PbZn3TeSeS2 (Pm)

This crystal was modelled from CdZn3Se4 (Pmm2; itself made from ZnSe by substitution) by replacing 25% of the Se by Te in an ordered pattern, then replacing Cd by Pb, then replacing 66.7% of the Se by S in an ordered pattern.

Structure relaxed by HSE06 in a DFT program. Relaxed separately: r2SCAN, the machine-learned potential MACE-MPA-0 and PBEsol.

Computing times, on virtual CPUs of a shared AMD EPYC server
Method | k-points | One run
HSE06 | 4×2×3 | 99 s on 1 CPU
PBEsol | 6×3×4 | 40 s on 1 CPU
r2SCAN | 6×3×4 | 86 s on 1 CPU
MACE-MPA-0 | n/a | under 1 s on 1 CPU
One run is the wall time to compute the 8-atom cell from scratch, at fixed geometry with those k-points, plus any analysis of its bands, orbitals and charges, which differs between methods. Semilocal runs correct the energies, forces and stresses of HSE06 for a coarse k-mesh, and a single run's time leaves them out.

Spin-orbit coupling is left out of the properties listed below, though the crystal holds Pb and Te. The formation energy's elemental references include the S8 molecule. The HSE06 k-mesh is coarse, which can put its gap about 0.05 eV off.

Property | HSE06 | r2SCAN | MACE-MPA-0 | PBEsol
Band gap (eV) | 1.81 | 1.40 | n/a | 1.02
Formation energy (eV/atom) | −0.637 | −0.647 | −0.524 | −0.489
Volume per atom (Å³) | 25.59 | 25.20 | 26.29 | 24.53
Mean static permittivity | n/a | n/a | n/a | 13.4
Bulk modulus (GPa) | n/a | n/a | 38 | 49
Harmonic-mean electron mass (m_e) | n/a | 0.352 | n/a | 0.323

In HSE06 the gap is indirect.

At 0 K, HSE06 finds no imaginary vibration at the zone centre. Its HSE06 energy of mixing from PbZn3TeSe3 and PbZn3TeS3 in the Pm structure is +14 meV/atom.

The crystal is monoclinic (Pm). Its primitive cell in POSCAR format:
PbZn3TeSeS2
1.0
4.1694 0 0
0 8.1514 -0.506
0 -0.353 6.0455
Zn Te Se S Pb
3 1 1 2 1
Direct
0 0.9918 0.0049
0.5 0.7653 0.4746
0.5 0.2237 0.4835
0 0.2395 0.7573
0 0.7754 0.6836
0.5 0.9791 0.2206
0.5 0.4711 0.3149
0 0.554 0.0606